Relaxed structures: BaSrZrSnO6

In BaSrZrSnO6, every Ba atom was replaced by Ca or Pb. Each began in the structure of BaSrZrSnO6, and the atoms and the lattice relaxed within its symmetry.

BaSrZrSnO6 (P4/mmm), unstable to distortion according to a learned potential, relaxed in PBEsol (VASP):
{"group": "P4/mmm", "cell": {"a": 4.134, "c": 16.446}, "sites": [["Ba", "2h", 0.5, 0.5, 0.2536], ["O", "1a", 0, 0, 0], ["O", "1b", 0, 0, 0.5], ["O", "2g", 0, 0, 0.2527], ["O", "4i", 0, 0.5, 0.1227], ["O", "4i", 0, 0.5, 0.3789], ["Sn", "2g", 0, 0, 0.3773], ["Sr", "1c", 0.5, 0.5, 0], ["Sr", "1d", 0.5, 0.5, 0.5], ["Zr", "2g", 0, 0, 0.1248]]}

BaSrZrSnO6 (P4/mmm), unstable to distortion according to a learned potential, relaxed in PBE (SIESTA):
{"group": "P4/mmm", "cell": {"a": 4.192, "c": 16.691}, "sites": [["Ba", "2h", 0.5, 0.5, 0.2532], ["O", "1a", 0, 0, 0], ["O", "1b", 0, 0, 0.5], ["O", "2g", 0, 0, 0.2511], ["O", "4i", 0, 0.5, 0.1216], ["O", "4i", 0, 0.5, 0.3787], ["Sn", "2g", 0, 0, 0.3766], ["Sr", "1c", 0.5, 0.5, 0], ["Sr", "1d", 0.5, 0.5, 0.5], ["Zr", "2g", 0, 0, 0.1236]]}

CaSrZrSnO6 (P4/mmm), unstable to distortion according to a learned potential, relaxed in PBE (SIESTA):
{"group": "P4/mmm", "cell": {"a": 4.139, "c": 16.481}, "sites": [["Ca", "2h", 0.5, 0.5, 0.2543], ["O", "1a", 0, 0, 0], ["O", "1b", 0, 0, 0.5], ["O", "2g", 0, 0, 0.2516], ["O", "4i", 0, 0.5, 0.1268], ["O", "4i", 0, 0.5, 0.3728], ["Sn", "2g", 0, 0, 0.3746], ["Sr", "1c", 0.5, 0.5, 0], ["Sr", "1d", 0.5, 0.5, 0.5], ["Zr", "2g", 0, 0, 0.1265]]}

PbSrZrSnO6 (P4/mmm), unstable to distortion according to a learned potential, relaxed in PBE (SIESTA):
{"group": "P4/mmm", "cell": {"a": 4.169, "c": 16.598}, "sites": [["O", "1a", 0, 0, 0], ["O", "1b", 0, 0, 0.5], ["O", "2g", 0, 0, 0.2516], ["O", "4i", 0, 0.5, 0.1216], ["O", "4i", 0, 0.5, 0.3775], ["Pb", "2h", 0.5, 0.5, 0.2531], ["Sn", "2g", 0, 0, 0.3756], ["Sr", "1c", 0.5, 0.5, 0], ["Sr", "1d", 0.5, 0.5, 0.5], ["Zr", "2g", 0, 0, 0.1247]]}

PbSrZrSnO6 (P4/mmm), held on the lattice of BaSrZrSnO6, relaxed in PBEsol (VASP):
{"group": "P4/mmm", "cell": {"a": 4.134, "c": 16.445}, "sites": [["O", "1a", 0, 0, 0], ["O", "1b", 0, 0, 0.5], ["O", "2g", 0, 0, 0.2532], ["O", "4i", 0, 0.5, 0.1226], ["O", "4i", 0, 0.5, 0.3779], ["Pb", "2h", 0.5, 0.5, 0.2542], ["Sn", "2g", 0, 0, 0.3763], ["Sr", "1c", 0.5, 0.5, 0], ["Sr", "1d", 0.5, 0.5, 0.5], ["Zr", "2g", 0, 0, 0.1257]]}

PbSrZrSnO6 (P4/mmm), held on the lattice of BaSrZrSnO6, relaxed in PBE (SIESTA):
{"group": "P4/mmm", "cell": {"a": 4.192, "c": 16.691}, "sites": [["O", "1a", 0, 0, 0], ["O", "1b", 0, 0, 0.5], ["O", "2g", 0, 0, 0.2515], ["O", "4i", 0, 0.5, 0.1216], ["O", "4i", 0, 0.5, 0.3774], ["Pb", "2h", 0.5, 0.5, 0.2532], ["Sn", "2g", 0, 0, 0.3755], ["Sr", "1c", 0.5, 0.5, 0], ["Sr", "1d", 0.5, 0.5, 0.5], ["Zr", "2g", 0, 0, 0.1246]]}
